BaCaCu2Zn2 (P-3m1)

This crystal was derived from BaCaAg2Zn2 (P-3m1) by replacing Ag by Cu.

Method
The geometry is from r2SCAN (our DFT code, 500 eV cutoff) under symmetry constraints. Values from the hybrid HSE06 (our DFT code), PBEsol (our DFT code) and the machine-learned potential PET-MAD-S 1.6 follow a separate relaxation.

Computing times, on virtual CPUs of a shared AMD EPYC server
Method | k-points | One run
r2SCAN (our DFT code) | 9×9×5 | 50 s on 1 CPU
PBEsol (our DFT code) | 9×9×5 | 30 s on 1 CPU
r2SCAN+SOC (our DFT code) | 9×9×5 | 89 s on 1 CPU
MS-B86bl (VASP) | 9×9×5 | not given
HSE06 (our DFT code) | 7×7×4 | 41 s on 4 CPUs
PET-MAD-S 1.6 | n/a | under 1 s on 1 CPU
One run is the wall time to compute the 6-atom cell from scratch, at fixed geometry with those k-points, plus any analysis of its bands, orbitals and charges, which differs between methods.

HSE06 tends to make a metal's bands too wide and its moments too large, so a GGA is often nearer to measurement. The density of states is a broadened average over interpolated bands, and can be 20% or more from the value at the Fermi level itself.

Structure
data_BaCaCu2Zn2
_symmetry_space_group_name_H-M 'P-3m1'
_symmetry_Int_Tables_number 164
_cell_length_a 4.422
_cell_length_b 4.422
_cell_length_c 8.187
_cell_angle_alpha 90
_cell_angle_beta 90
_cell_angle_gamma 120
loop_
_atom_site_label
_atom_site_fract_x
_atom_site_fract_y
_atom_site_fract_z
Ca1 0 0 0.5
Zn1 0.6667 0.3333 0.296
Cu1 0.3333 0.6667 0.2974
Ba1 0 0 0

Properties
Property | Method and value
Formation energy (eV/atom) | r2SCAN gives −0.143, HSE06 gives −0.134, PBEsol gives −0.117, PET-MAD-S 1.6 gives −0.161
Volume per atom (Å³) | r2SCAN gives 23.10, HSE06 gives 24.21, PBEsol gives 22.17, PET-MAD-S 1.6 gives 23.21
Bulk modulus (GPa) | PBEsol gives 43, PET-MAD-S 1.6 gives 45
Density of states at E_F (states/eV per atom) | r2SCAN gives 0.59, HSE06 gives 0.53, PBEsol gives 0.62
Shear modulus (GPa) | PBEsol gives 10, PET-MAD-S 1.6 gives 14
Debye temperature from elasticity (K) | PBEsol gives 163, PET-MAD-S 1.6 gives 190
Highest phonon at Γ (cm⁻¹) | r2SCAN gives 188, HSE06 gives 193, PBEsol gives 196, PET-MAD-S 1.6 gives 176

It has no band gap in r2SCAN. It has none in HSE06 either.

Stability
At 0 K, r2SCAN finds no imaginary vibration at the zone centre.